Relaxed structures: MoIr

A uniaxial stress strained MoIr along [001]. Positive strain is tensile. The atoms and the rest of the lattice relaxed, so that the only stress is the imposed one.

MoIr (Pmma), -1% uniaxial strain along [001], relaxed in r2SCAN (our DFT code):
{"group": "Pmma", "cell": {"a": 4.441, "b": 2.763, "c": 4.775}, "sites": [["Ir", "2f", 0.25, 0.5, 0.3249], ["Mo", "2e", 0.25, 0, 0.8289]]}

MoIr (Pmma), -1% uniaxial strain along [001], relaxed in PBEsol (our DFT code):
{"group": "Pmma", "cell": {"a": 4.422, "b": 2.75, "c": 4.749}, "sites": [["Ir", "2f", 0.25, 0.5, 0.3254], ["Mo", "2e", 0.25, 0, 0.8289]]}

MoIr (Pmma), -1% uniaxial strain along [001], relaxed in r2SCAN+SOC (our DFT code):
{"group": "Pmma", "cell": {"a": 4.439, "b": 2.764, "c": 4.777}, "sites": [["Ir", "2f", 0.25, 0.5, 0.325], ["Mo", "2e", 0.25, 0, 0.829]]}

MoIr (Pmma), -1% uniaxial strain along [001], relaxed in HSE06 (our DFT code):
{"group": "Pmma", "cell": {"a": 4.426, "b": 2.745, "c": 4.745}, "sites": [["Ir", "2f", 0.25, 0.5, 0.3234], ["Mo", "2e", 0.25, 0, 0.8283]]}

MoIr (Pmma), -2% uniaxial strain along [001], relaxed in r2SCAN (our DFT code):
{"group": "Pmma", "cell": {"a": 4.454, "b": 2.768, "c": 4.727}, "sites": [["Ir", "2f", 0.25, 0.5, 0.3248], ["Mo", "2e", 0.25, 0, 0.8282]]}

MoIr (Pmma), -2% uniaxial strain along [001], relaxed in PBEsol (our DFT code):
{"group": "Pmma", "cell": {"a": 4.435, "b": 2.756, "c": 4.701}, "sites": [["Ir", "2f", 0.25, 0.5, 0.3252], ["Mo", "2e", 0.25, 0, 0.8282]]}

MoIr (Pmma), -2% uniaxial strain along [001], relaxed in r2SCAN+SOC (our DFT code):
{"group": "Pmma", "cell": {"a": 4.452, "b": 2.769, "c": 4.729}, "sites": [["Ir", "2f", 0.25, 0.5, 0.3248], ["Mo", "2e", 0.25, 0, 0.8282]]}

MoIr (Pmma), -2% uniaxial strain along [001], relaxed in HSE06 (our DFT code):
{"group": "Pmma", "cell": {"a": 4.438, "b": 2.75, "c": 4.697}, "sites": [["Ir", "2f", 0.25, 0.5, 0.3233], ["Mo", "2e", 0.25, 0, 0.8275]]}

MoIr (Pmma), -3% uniaxial strain along [001], relaxed in r2SCAN (our DFT code):
{"group": "Pmma", "cell": {"a": 4.467, "b": 2.775, "c": 4.679}, "sites": [["Ir", "2f", 0.25, 0.5, 0.3246], ["Mo", "2e", 0.25, 0, 0.8275]]}

MoIr (Pmma), -3% uniaxial strain along [001], relaxed in PBEsol (our DFT code):
{"group": "Pmma", "cell": {"a": 4.447, "b": 2.763, "c": 4.653}, "sites": [["Ir", "2f", 0.25, 0.5, 0.325], ["Mo", "2e", 0.25, 0, 0.8276]]}

MoIr (Pmma), -3% uniaxial strain along [001], relaxed in LDA (VASP):
{"group": "Pmma", "cell": {"a": 4.433, "b": 2.755, "c": 4.639}, "sites": [["Ir", "2f", 0.25, 0.5, 0.3249], ["Mo", "2e", 0.25, 0, 0.8277]]}

MoIr (Pmma), -3% uniaxial strain along [001], relaxed in r2SCAN+SOC (our DFT code):
{"group": "Pmma", "cell": {"a": 4.465, "b": 2.776, "c": 4.68}, "sites": [["Ir", "2f", 0.25, 0.5, 0.3246], ["Mo", "2e", 0.25, 0, 0.8275]]}

MoIr (Pmma), -3% uniaxial strain along [001], relaxed in HSE06 (our DFT code):
{"group": "Pmma", "cell": {"a": 4.45, "b": 2.756, "c": 4.649}, "sites": [["Ir", "2f", 0.25, 0.5, 0.3232], ["Mo", "2e", 0.25, 0, 0.8268]]}

MoIr (Pmma), -3% uniaxial strain along [001], other dimensions held, relaxed in r2SCAN (our DFT code):
{"group": "Pmma", "cell": {"a": 4.428, "b": 2.758, "c": 4.679}, "sites": [["Ir", "2f", 0.25, 0.5, 0.3249], ["Mo", "2e", 0.25, 0, 0.828]]}

MoIr (Pmma), -3% uniaxial strain along [001], other dimensions held, relaxed in PBEsol (our DFT code):
{"group": "Pmma", "cell": {"a": 4.409, "b": 2.745, "c": 4.653}, "sites": [["Ir", "2f", 0.25, 0.5, 0.3253], ["Mo", "2e", 0.25, 0, 0.8281]]}

MoIr (Pmma), -3% uniaxial strain along [001], other dimensions held, relaxed in r2SCAN+SOC (our DFT code):
{"group": "Pmma", "cell": {"a": 4.425, "b": 2.758, "c": 4.68}, "sites": [["Ir", "2f", 0.25, 0.5, 0.325], ["Mo", "2e", 0.25, 0, 0.8281]]}

MoIr (Pmma), -3% uniaxial strain along [001], other dimensions held, relaxed in HSE06 (our DFT code):
{"group": "Pmma", "cell": {"a": 4.413, "b": 2.74, "c": 4.649}, "sites": [["Ir", "2f", 0.25, 0.5, 0.3234], ["Mo", "2e", 0.25, 0, 0.8273]]}
